Relaxed structures: CdSe

Films of CdSe with (11-20) faces were cut to different thicknesses. Each has the bulk's composition, and bare surfaces. The in-plane lattice was held at the bulk's, and all atoms relaxed.

CdSe (P63mc), relaxed in BLYP+D3(BJ) (SIESTA):
{"group": "P6_3mc", "cell": {"a": 4.345, "c": 7.113}, "sites": [["Cd", "2b", "1/3", "2/3", 0.0006], ["Se", "2b", "1/3", "2/3", 0.3752]]}

The (11-20) surface of CdSe (P63mc), 4.3 Å film, relaxed in BLYP+D3(BJ) (SIESTA):
8
Lattice="7.114 0 0 0 7.5269 0 0 0 15.1543" pbc="T T F"
Se 4.563 1.309 6.172
Se 1.006 6.218 6.172
Cd 6.991 0.882 7.186
Cd 3.434 6.645 7.186
Cd 3.434 2.881 7.968
Cd 6.991 4.646 7.968
Se 1.006 2.455 8.982
Se 4.563 5.072 8.982

The (11-20) surface of CdSe (P63mc), 6.5 Å film, relaxed in PBEsol (VASP):
12
Lattice="7.0301 0 0 0 7.4622 0 0 0 17.3086" pbc="T T F"
Se 4.427 1.418 6.338
Se 0.912 6.044 6.338
Cd 6.85 0.825 6.935
Cd 3.335 6.637 6.935
Cd 3.688 2.445 8.654
Se 0.982 2.45 8.654
Cd 0.173 5.017 8.654
Se 4.497 5.012 8.654
Cd 6.85 0.825 10.373
Cd 3.335 6.637 10.373
Se 4.427 1.418 10.971
Se 0.912 6.044 10.971

The (11-20) surface of CdSe (P63mc), 6.5 Å film, relaxed in BLYP+D3(BJ) (SIESTA):
12
Lattice="7.114 0 0 0 7.5269 0 0 0 17.3086" pbc="T T F"
Se 4.454 1.508 6.244
Se 0.897 6.019 6.244
Cd 6.93 0.823 6.844
Cd 3.373 6.704 6.844
Se 1.01 2.414 8.654
Cd 3.771 2.491 8.654
Cd 0.214 5.036 8.654
Se 4.567 5.112 8.654
Cd 6.93 0.823 10.465
Cd 3.373 6.704 10.465
Se 4.454 1.508 11.064
Se 0.897 6.019 11.064

The (11-20) surface of CdSe (P63mc), 8.6 Å film, relaxed in BLYP+D3(BJ) (SIESTA):
16
Lattice="7.114 0 0 0 7.5269 0 0 0 19.4629" pbc="T T F"
Se 4.452 1.418 6.178
Se 0.895 6.109 6.178
Cd 6.887 0.828 7.006
Cd 3.33 6.699 7.006
Cd 3.678 2.531 8.459
Cd 0.121 4.996 8.459
Se 0.977 2.455 8.738
Se 4.534 5.072 8.738
Se 4.534 1.309 10.725
Se 0.977 6.218 10.725
Cd 0.121 1.232 11.004
Cd 3.678 6.294 11.004
Cd 3.33 2.936 12.457
Cd 6.887 4.591 12.457
Se 0.895 2.346 13.285
Se 4.452 5.181 13.285
